Relaxed structures: Mg2Pb4S5Se

In Mg2Pb4S5Se, every Pb atom was replaced by Zn, Cd or Sn. Each began in the structure of Mg2Pb4S5Se, and the atoms and the lattice relaxed within its symmetry.

Mg2Pb4S5Se (Pmm2), relaxed in BEEF-vdW (VASP):
{"group": "Pmm2", "cell": {"a": 4.038, "b": 5.951, "c": 12.568}, "sites": [["Mg", "1a", 0, 0, 0.9905], ["Mg", "1d", 0.5, 0.5, 0.5014], ["Pb", "1a", 0, 0, 0.3379], ["Pb", "1a", 0, 0, 0.6655], ["Pb", "1d", 0.5, 0.5, 0.1684], ["Pb", "1d", 0.5, 0.5, 0.8338], ["S", "1b", 0, 0.5, 0.3606], ["S", "1b", 0, 0.5, 0.6401], ["S", "1b", 0, 0.5, 0.9982], ["S", "1c", 0.5, 0, 0.5031], ["S", "1c", 0.5, 0, 0.8578], ["Se", "1c", 0.5, 0, 0.1426]]}

Mg2Pb4S5Se (Pmm2), relaxed in r2SCAN+SOC (our DFT code):
{"group": "Pmm2", "cell": {"a": 3.99, "b": 5.859, "c": 12.434}, "sites": [["Mg", "1a", 0, 0, 0.991], ["Mg", "1d", 0.5, 0.5, 0.5013], ["Pb", "1a", 0, 0, 0.338], ["Pb", "1a", 0, 0, 0.665], ["Pb", "1d", 0.5, 0.5, 0.1679], ["Pb", "1d", 0.5, 0.5, 0.8342], ["S", "1b", 0, 0.5, 0.3596], ["S", "1b", 0, 0.5, 0.6405], ["S", "1b", 0, 0.5, 0.9983], ["S", "1c", 0.5, 0, 0.503], ["S", "1c", 0.5, 0, 0.8575], ["Se", "1c", 0.5, 0, 0.1438]]}

Mg2Pb4S5Se (Pmm2), relaxed in vdW-DF (SIESTA):
{"group": "Pmm2", "cell": {"a": 4.105, "b": 6.037, "c": 12.752}, "sites": [["Mg", "1a", 0, 0, 0.9906], ["Mg", "1d", 0.5, 0.5, 0.5011], ["Pb", "1a", 0, 0, 0.338], ["Pb", "1a", 0, 0, 0.6661], ["Pb", "1d", 0.5, 0.5, 0.1685], ["Pb", "1d", 0.5, 0.5, 0.8332], ["S", "1b", 0, 0.5, 0.3609], ["S", "1b", 0, 0.5, 0.6403], ["S", "1b", 0, 0.5, 0.9982], ["S", "1c", 0.5, 0, 0.5031], ["S", "1c", 0.5, 0, 0.8574], ["Se", "1c", 0.5, 0, 0.1424]]}

Mg2Zn4S5Se (Pmm2), unstable to distortion according to a learned potential, relaxed in PBEsol (our DFT code):
{"group": "Pmm2", "cell": {"a": 3.623, "b": 5.119, "c": 10.862}, "sites": [["Mg", "1a", 0, 0, 0.9895], ["Mg", "1d", 0.5, 0.5, 0.501], ["S", "1b", 0, 0.5, 0.3305], ["S", "1b", 0, 0.5, 0.6721], ["S", "1b", 0, 0.5, 0.9956], ["S", "1c", 0.5, 0, 0.5029], ["S", "1c", 0.5, 0, 0.8234], ["Se", "1c", 0.5, 0, 0.1727], ["Zn", "1a", 0, 0, 0.3432], ["Zn", "1a", 0, 0, 0.6673], ["Zn", "1d", 0.5, 0.5, 0.1685], ["Zn", "1d", 0.5, 0.5, 0.8334]]}

Mg2Zn4S5Se (Pmm2), unstable to distortion according to a learned potential, relaxed in r2SCAN (our DFT code):
{"group": "Pmm2", "cell": {"a": 3.649, "b": 5.154, "c": 10.944}, "sites": [["Mg", "1a", 0, 0, 0.9895], ["Mg", "1d", 0.5, 0.5, 0.5015], ["S", "1b", 0, 0.5, 0.3318], ["S", "1b", 0, 0.5, 0.6707], ["S", "1b", 0, 0.5, 0.9952], ["S", "1c", 0.5, 0, 0.5023], ["S", "1c", 0.5, 0, 0.8245], ["Se", "1c", 0.5, 0, 0.1711], ["Zn", "1a", 0, 0, 0.3424], ["Zn", "1a", 0, 0, 0.6676], ["Zn", "1d", 0.5, 0.5, 0.1698], ["Zn", "1d", 0.5, 0.5, 0.8336]]}

Mg2Zn4S5Se (Pmm2), unstable to distortion according to a learned potential, relaxed in BEEF-vdW (VASP):
{"group": "Pmm2", "cell": {"a": 3.708, "b": 5.205, "c": 11.118}, "sites": [["Mg", "1a", 0, 0, 0.9873], ["Mg", "1d", 0.5, 0.5, 0.5045], ["S", "1b", 0, 0.5, 0.3327], ["S", "1b", 0, 0.5, 0.6671], ["S", "1b", 0, 0.5, 0.9915], ["S", "1c", 0.5, 0, 0.4994], ["S", "1c", 0.5, 0, 0.8234], ["Se", "1c", 0.5, 0, 0.1674], ["Zn", "1a", 0, 0, 0.3432], ["Zn", "1a", 0, 0, 0.6685], ["Zn", "1d", 0.5, 0.5, 0.1771], ["Zn", "1d", 0.5, 0.5, 0.8377]]}

Mg2Zn4S5Se (Pmm2), unstable to distortion according to a learned potential, relaxed in r2SCAN+SOC (our DFT code):
{"group": "Pmm2", "cell": {"a": 3.649, "b": 5.154, "c": 10.943}, "sites": [["Mg", "1a", 0, 0, 0.9895], ["Mg", "1d", 0.5, 0.5, 0.5015], ["S", "1b", 0, 0.5, 0.3318], ["S", "1b", 0, 0.5, 0.6707], ["S", "1b", 0, 0.5, 0.9952], ["S", "1c", 0.5, 0, 0.5023], ["S", "1c", 0.5, 0, 0.8245], ["Se", "1c", 0.5, 0, 0.1711], ["Zn", "1a", 0, 0, 0.3424], ["Zn", "1a", 0, 0, 0.6676], ["Zn", "1d", 0.5, 0.5, 0.1698], ["Zn", "1d", 0.5, 0.5, 0.8335]]}

Mg2Cd4S5Se (Pmm2), relaxed in PBEsol (our DFT code):
{"group": "Pmm2", "cell": {"a": 3.803, "b": 5.374, "c": 11.426}, "sites": [["Cd", "1a", 0, 0, 0.3402], ["Cd", "1a", 0, 0, 0.6671], ["Cd", "1d", 0.5, 0.5, 0.1687], ["Cd", "1d", 0.5, 0.5, 0.8323], ["Mg", "1a", 0, 0, 0.9897], ["Mg", "1d", 0.5, 0.5, 0.5011], ["S", "1b", 0, 0.5, 0.3424], ["S", "1b", 0, 0.5, 0.6615], ["S", "1b", 0, 0.5, 0.997], ["S", "1c", 0.5, 0, 0.5032], ["S", "1c", 0.5, 0, 0.8354], ["Se", "1c", 0.5, 0, 0.1612]]}

Mg2Cd4S5Se (Pmm2), relaxed in r2SCAN (our DFT code):
{"group": "Pmm2", "cell": {"a": 3.831, "b": 5.421, "c": 11.53}, "sites": [["Cd", "1a", 0, 0, 0.34], ["Cd", "1a", 0, 0, 0.6671], ["Cd", "1d", 0.5, 0.5, 0.1685], ["Cd", "1d", 0.5, 0.5, 0.8322], ["Mg", "1a", 0, 0, 0.9901], ["Mg", "1d", 0.5, 0.5, 0.501], ["S", "1b", 0, 0.5, 0.3436], ["S", "1b", 0, 0.5, 0.6604], ["S", "1b", 0, 0.5, 0.9968], ["S", "1c", 0.5, 0, 0.5031], ["S", "1c", 0.5, 0, 0.8369], ["Se", "1c", 0.5, 0, 0.1603]]}

Mg2Cd4S5Se (Pmm2), relaxed in BEEF-vdW (VASP):
{"group": "Pmm2", "cell": {"a": 3.879, "b": 5.49, "c": 11.697}, "sites": [["Cd", "1a", 0, 0, 0.3398], ["Cd", "1a", 0, 0, 0.667], ["Cd", "1d", 0.5, 0.5, 0.1693], ["Cd", "1d", 0.5, 0.5, 0.8321], ["Mg", "1a", 0, 0, 0.9888], ["Mg", "1d", 0.5, 0.5, 0.5013], ["S", "1b", 0, 0.5, 0.3461], ["S", "1b", 0, 0.5, 0.6586], ["S", "1b", 0, 0.5, 0.9965], ["S", "1c", 0.5, 0, 0.5033], ["S", "1c", 0.5, 0, 0.8386], ["Se", "1c", 0.5, 0, 0.1585]]}

Mg2Cd4S5Se (Pmm2), relaxed in r2SCAN+SOC (our DFT code):
{"group": "Pmm2", "cell": {"a": 3.831, "b": 5.42, "c": 11.528}, "sites": [["Cd", "1a", 0, 0, 0.34], ["Cd", "1a", 0, 0, 0.6671], ["Cd", "1d", 0.5, 0.5, 0.1685], ["Cd", "1d", 0.5, 0.5, 0.8322], ["Mg", "1a", 0, 0, 0.99], ["Mg", "1d", 0.5, 0.5, 0.501], ["S", "1b", 0, 0.5, 0.3435], ["S", "1b", 0, 0.5, 0.6604], ["S", "1b", 0, 0.5, 0.9968], ["S", "1c", 0.5, 0, 0.5032], ["S", "1c", 0.5, 0, 0.8369], ["Se", "1c", 0.5, 0, 0.1604]]}

Mg2Sn4S5Se (Pmm2), unstable to distortion according to a learned potential, relaxed in PBEsol (our DFT code):
{"group": "Pmm2", "cell": {"a": 3.93, "b": 5.689, "c": 12.036}, "sites": [["Mg", "1a", 0, 0, 0.9908], ["Mg", "1d", 0.5, 0.5, 0.5008], ["S", "1b", 0, 0.5, 0.3542], ["S", "1b", 0, 0.5, 0.6468], ["S", "1b", 0, 0.5, 0.9987], ["S", "1c", 0.5, 0, 0.5032], ["S", "1c", 0.5, 0, 0.8511], ["Se", "1c", 0.5, 0, 0.1492], ["Sn", "1a", 0, 0, 0.3399], ["Sn", "1a", 0, 0, 0.6646], ["Sn", "1d", 0.5, 0.5, 0.166], ["Sn", "1d", 0.5, 0.5, 0.8346]]}

Mg2Sn4S5Se (Pmm2), unstable to distortion according to a learned potential, relaxed in r2SCAN (our DFT code):
{"group": "Pmm2", "cell": {"a": 3.946, "b": 5.74, "c": 12.22}, "sites": [["Mg", "1a", 0, 0, 0.991], ["Mg", "1d", 0.5, 0.5, 0.501], ["S", "1b", 0, 0.5, 0.3551], ["S", "1b", 0, 0.5, 0.6435], ["S", "1b", 0, 0.5, 0.9984], ["S", "1c", 0.5, 0, 0.5033], ["S", "1c", 0.5, 0, 0.8547], ["Se", "1c", 0.5, 0, 0.1489], ["Sn", "1a", 0, 0, 0.3399], ["Sn", "1a", 0, 0, 0.6624], ["Sn", "1d", 0.5, 0.5, 0.1654], ["Sn", "1d", 0.5, 0.5, 0.8363]]}

Mg2Sn4S5Se (Pmm2), unstable to distortion according to a learned potential, relaxed in BEEF-vdW (VASP):
{"group": "Pmm2", "cell": {"a": 3.991, "b": 5.823, "c": 12.389}, "sites": [["Mg", "1a", 0, 0, 0.99], ["Mg", "1d", 0.5, 0.5, 0.5014], ["S", "1b", 0, 0.5, 0.3565], ["S", "1b", 0, 0.5, 0.6416], ["S", "1b", 0, 0.5, 0.9981], ["S", "1c", 0.5, 0, 0.5034], ["S", "1c", 0.5, 0, 0.8565], ["Se", "1c", 0.5, 0, 0.1477], ["Sn", "1a", 0, 0, 0.3395], ["Sn", "1a", 0, 0, 0.662], ["Sn", "1d", 0.5, 0.5, 0.1664], ["Sn", "1d", 0.5, 0.5, 0.8368]]}

Mg2Sn4S5Se (Pmm2), unstable to distortion according to a learned potential, relaxed in r2SCAN+SOC (our DFT code):
{"group": "Pmm2", "cell": {"a": 3.946, "b": 5.739, "c": 12.223}, "sites": [["Mg", "1a", 0, 0, 0.9908], ["Mg", "1d", 0.5, 0.5, 0.5012], ["S", "1b", 0, 0.5, 0.3546], ["S", "1b", 0, 0.5, 0.643], ["S", "1b", 0, 0.5, 0.9984], ["S", "1c", 0.5, 0, 0.5032], ["S", "1c", 0.5, 0, 0.8551], ["Se", "1c", 0.5, 0, 0.1492], ["Sn", "1a", 0, 0, 0.3397], ["Sn", "1a", 0, 0, 0.662], ["Sn", "1d", 0.5, 0.5, 0.1659], ["Sn", "1d", 0.5, 0.5, 0.8369]]}

Mg2Sn4S5Se (Pmm2), unstable to distortion according to a learned potential, relaxed in vdW-DF (SIESTA):
{"group": "Pmm2", "cell": {"a": 4.06, "b": 5.92, "c": 12.58}, "sites": [["Mg", "1a", 0, 0, 0.9902], ["Mg", "1d", 0.5, 0.5, 0.501], ["S", "1b", 0, 0.5, 0.358], ["S", "1b", 0, 0.5, 0.6424], ["S", "1b", 0, 0.5, 0.998], ["S", "1c", 0.5, 0, 0.5036], ["S", "1c", 0.5, 0, 0.8557], ["Se", "1c", 0.5, 0, 0.1463], ["Sn", "1a", 0, 0, 0.3399], ["Sn", "1a", 0, 0, 0.6635], ["Sn", "1d", 0.5, 0.5, 0.1663], ["Sn", "1d", 0.5, 0.5, 0.8351]]}

Mg2Sn4S5Se (Pmm2), held on the lattice of Mg2Pb4S5Se, relaxed in HSE06 (our DFT code):
{"group": "Pmm2", "cell": {"a": 3.995, "b": 5.869, "c": 12.391}, "sites": [["Mg", "1a", 0, 0, 0.9893], ["Mg", "1d", 0.5, 0.5, 0.5046], ["S", "1b", 0, 0.5, 0.3463], ["S", "1b", 0, 0.5, 0.6336], ["S", "1b", 0, 0.5, 0.9978], ["S", "1c", 0.5, 0, 0.5024], ["S", "1c", 0.5, 0, 0.8613], ["Se", "1c", 0.5, 0, 0.1537], ["Sn", "1a", 0, 0, 0.3361], ["Sn", "1a", 0, 0, 0.656], ["Sn", "1d", 0.5, 0.5, 0.1731], ["Sn", "1d", 0.5, 0.5, 0.846]]}

Mg2Sn4S5Se (Pmm2), held on the lattice of Mg2Pb4S5Se, relaxed in PBEsol (our DFT code):
{"group": "Pmm2", "cell": {"a": 3.975, "b": 5.811, "c": 12.259}, "sites": [["Mg", "1a", 0, 0, 0.9902], ["Mg", "1d", 0.5, 0.5, 0.5012], ["S", "1b", 0, 0.5, 0.354], ["S", "1b", 0, 0.5, 0.6455], ["S", "1b", 0, 0.5, 0.9986], ["S", "1c", 0.5, 0, 0.5032], ["S", "1c", 0.5, 0, 0.8527], ["Se", "1c", 0.5, 0, 0.1501], ["Sn", "1a", 0, 0, 0.34], ["Sn", "1a", 0, 0, 0.6624], ["Sn", "1d", 0.5, 0.5, 0.1656], ["Sn", "1d", 0.5, 0.5, 0.8365]]}

Mg2Sn4S5Se (Pmm2), held on the lattice of Mg2Pb4S5Se, relaxed in r2SCAN (our DFT code):
{"group": "Pmm2", "cell": {"a": 3.995, "b": 5.873, "c": 12.425}, "sites": [["Mg", "1a", 0, 0, 0.9897], ["Mg", "1d", 0.5, 0.5, 0.5041], ["S", "1b", 0, 0.5, 0.3464], ["S", "1b", 0, 0.5, 0.6332], ["S", "1b", 0, 0.5, 0.9979], ["S", "1c", 0.5, 0, 0.5021], ["S", "1c", 0.5, 0, 0.8618], ["Se", "1c", 0.5, 0, 0.1538], ["Sn", "1a", 0, 0, 0.3361], ["Sn", "1a", 0, 0, 0.6557], ["Sn", "1d", 0.5, 0.5, 0.173], ["Sn", "1d", 0.5, 0.5, 0.8461]]}

Mg2Sn4S5Se (Pmm2), held on the lattice of Mg2Pb4S5Se, relaxed in BEEF-vdW (VASP):
{"group": "Pmm2", "cell": {"a": 4.038, "b": 5.951, "c": 12.568}, "sites": [["Mg", "1a", 0, 0, 0.9887], ["Mg", "1d", 0.5, 0.5, 0.5047], ["S", "1b", 0, 0.5, 0.3494], ["S", "1b", 0, 0.5, 0.6334], ["S", "1b", 0, 0.5, 0.9974], ["S", "1c", 0.5, 0, 0.5024], ["S", "1c", 0.5, 0, 0.8613], ["Se", "1c", 0.5, 0, 0.1511], ["Sn", "1a", 0, 0, 0.3365], ["Sn", "1a", 0, 0, 0.6568], ["Sn", "1d", 0.5, 0.5, 0.1733], ["Sn", "1d", 0.5, 0.5, 0.8451]]}

Mg2Sn4S5Se (Pmm2), held on the lattice of Mg2Pb4S5Se, relaxed in r2SCAN+SOC (our DFT code):
{"group": "Pmm2", "cell": {"a": 3.99, "b": 5.859, "c": 12.434}, "sites": [["Mg", "1a", 0, 0, 0.9897], ["Mg", "1d", 0.5, 0.5, 0.5041], ["S", "1b", 0, 0.5, 0.3463], ["S", "1b", 0, 0.5, 0.6329], ["S", "1b", 0, 0.5, 0.998], ["S", "1c", 0.5, 0, 0.502], ["S", "1c", 0.5, 0, 0.862], ["Se", "1c", 0.5, 0, 0.154], ["Sn", "1a", 0, 0, 0.336], ["Sn", "1a", 0, 0, 0.6554], ["Sn", "1d", 0.5, 0.5, 0.1731], ["Sn", "1d", 0.5, 0.5, 0.8463]]}
